Relaxed structures: Ba2SrPd9

One point defect at a time was put into Ba2SrPd9: Pd vacancy (site 1 of 3); Ba interstitial. The perfect cell has 36 atoms. Its lattice was held, and the atoms relaxed.

A neutral Pd vacancy (site 1 of 3) in Ba2SrPd9 (C2/m), 36-atom cell, relaxed in r2SCAN:
{"group": "C2/m", "cell": {"a": 9.564, "b": 16.565, "c": 9.648, "beta": 109.29}, "sites": [["Ba", "4i", 0.1433, 0, 0.4174], ["Ba", "8j", 0.1364, 0.3363, 0.417], ["Pd", "4h", 0, 0.1669, 0.5], ["Pd", "4i", 0.0778, 0.5, 0.2378], ["Pd", "4i", 0.1732, 0.5, 0.0045], ["Pd", "8j", 0.0824, 0.1675, 0.2464], ["Pd", "8j", 0.1625, 0.1718, 0.0004], ["Pd", "8j", 0.1674, 0.0832, 0.7551], ["Pd", "8j", 0.1689, 0.2501, 0.7529], ["Pd", "8j", 0.1728, 0.4165, 0.7641], ["Sr", "2a", 0, 0, 0], ["Sr", "4g", 0, 0.3364, 0]]}

A neutral Pd vacancy (site 1 of 3) in Ba2SrPd9 (C2/m), 36-atom cell, relaxed in PBEsol (doubtful: it relaxed to a cell whose proportions differ from the given one's by over 8%):
{"group": "C2/m", "cell": {"a": 9.453, "b": 16.373, "c": 9.537, "beta": 109.29}, "sites": [["Ba", "4i", 0.1442, 0, 0.4191], ["Ba", "8j", 0.1368, 0.3363, 0.4184], ["Pd", "4h", 0, 0.167, 0.5], ["Pd", "4i", 0.078, 0.5, 0.2378], ["Pd", "4i", 0.1738, 0.5, 0.0041], ["Pd", "8j", 0.0827, 0.1675, 0.2469], ["Pd", "8j", 0.163, 0.1707, 0.0003], ["Pd", "8j", 0.1671, 0.0832, 0.754], ["Pd", "8j", 0.1688, 0.2502, 0.7528], ["Pd", "8j", 0.1719, 0.4166, 0.7623], ["Sr", "2a", 0, 0, 0], ["Sr", "4g", 0, 0.336, 0]]}

A neutral Ba interstitial in Ba2SrPd9 (C2/m), 36-atom cell, relaxed in r2SCAN:
37
Lattice="-8.2826 4.7819 0 0 9.5639 0 0 3.188 -9.1064" pbc="T T T"
Pd -5.69 6.531 -9.096
Pd 0 9.887 -9.068
Pd -2.592 11.313 -9.096
Pd -2.601 4.676 -9.02
Pd 0 6.106 -9.048
Sr -2.752 7.994 -9.049
Pd -5.682 9.458 -9.02
Sr -5.531 12.776 -9.049
Ba 0 3.223 -7.676
Pd 0 7.981 -7.064
Pd -4.139 5.608 -6.949
Pd -4.143 10.39 -6.949
Pd -1.458 10.316 -6.812
Pd -6.824 15.098 -6.812
Pd -1.43 5.676 -6.724
Pd -5.456 8.002 -6.73
Pd -6.852 10.458 -6.724
Pd -2.827 12.784 -6.73
Ba -2.838 7.951 -5.264
Ba -5.445 12.733 -5.264
Ba 0 3.284 -4.601
Pd -5.526 6.398 -4.496
Pd 0 6.383 -4.49
Pd -2.756 11.18 -4.496
Ba 0 9.474 -4.395
Ba -2.835 4.846 -3.736
Ba -5.447 9.628 -3.736
Pd -5.476 4.799 -2.265
Pd -1.418 7.143 -2.27
Pd -2.806 9.581 -2.265
Pd -6.864 11.925 -2.27
Pd -1.452 2.468 -2.181
Pd -6.831 7.25 -2.181
Pd -4.135 7.193 -2.055
Pd -4.147 11.975 -2.055
Pd 0 4.82 -1.942
Sr 0 9.586 -1.403

A neutral Ba interstitial in Ba2SrPd9 (C2/m), 36-atom cell, relaxed in PBEsol:
37
Lattice="-8.1865 4.7265 0 0 9.453 0 0 3.151 -9.0019" pbc="T T T"
Pd -5.62 6.45 -8.987
Pd 0 9.764 -8.962
Pd -2.567 11.176 -8.987
Pd -2.57 4.627 -8.919
Pd 0 6.037 -8.946
Sr -2.719 7.901 -8.946
Pd -5.617 9.353 -8.919
Sr -5.468 12.627 -8.946
Ba 0 3.184 -7.595
Pd 0 7.888 -6.972
Pd -4.09 5.544 -6.863
Pd -4.096 10.27 -6.863
Pd -1.435 10.197 -6.723
Pd -6.752 14.923 -6.723
Pd -1.411 5.604 -6.645
Pd -5.393 7.909 -6.65
Pd -6.775 10.33 -6.645
Pd -2.793 12.636 -6.65
Ba -2.795 7.864 -5.189
Ba -5.392 12.591 -5.189
Ba 0 3.247 -4.575
Pd -5.453 6.323 -4.446
Pd 0 6.316 -4.442
Pd -2.733 11.049 -4.446
Ba 0 9.379 -4.314
Ba -2.793 4.786 -3.707
Ba -5.393 9.512 -3.707
Pd -1.431 2.442 -2.17
Pd -5.406 4.742 -2.242
Pd -1.403 7.061 -2.248
Pd -6.756 7.168 -2.17
Pd -2.78 9.468 -2.242
Pd -6.783 11.787 -2.248
Pd -4.087 7.108 -2.037
Pd -4.099 11.834 -2.037
Pd 0 4.763 -1.929
Sr 0 9.476 -1.377
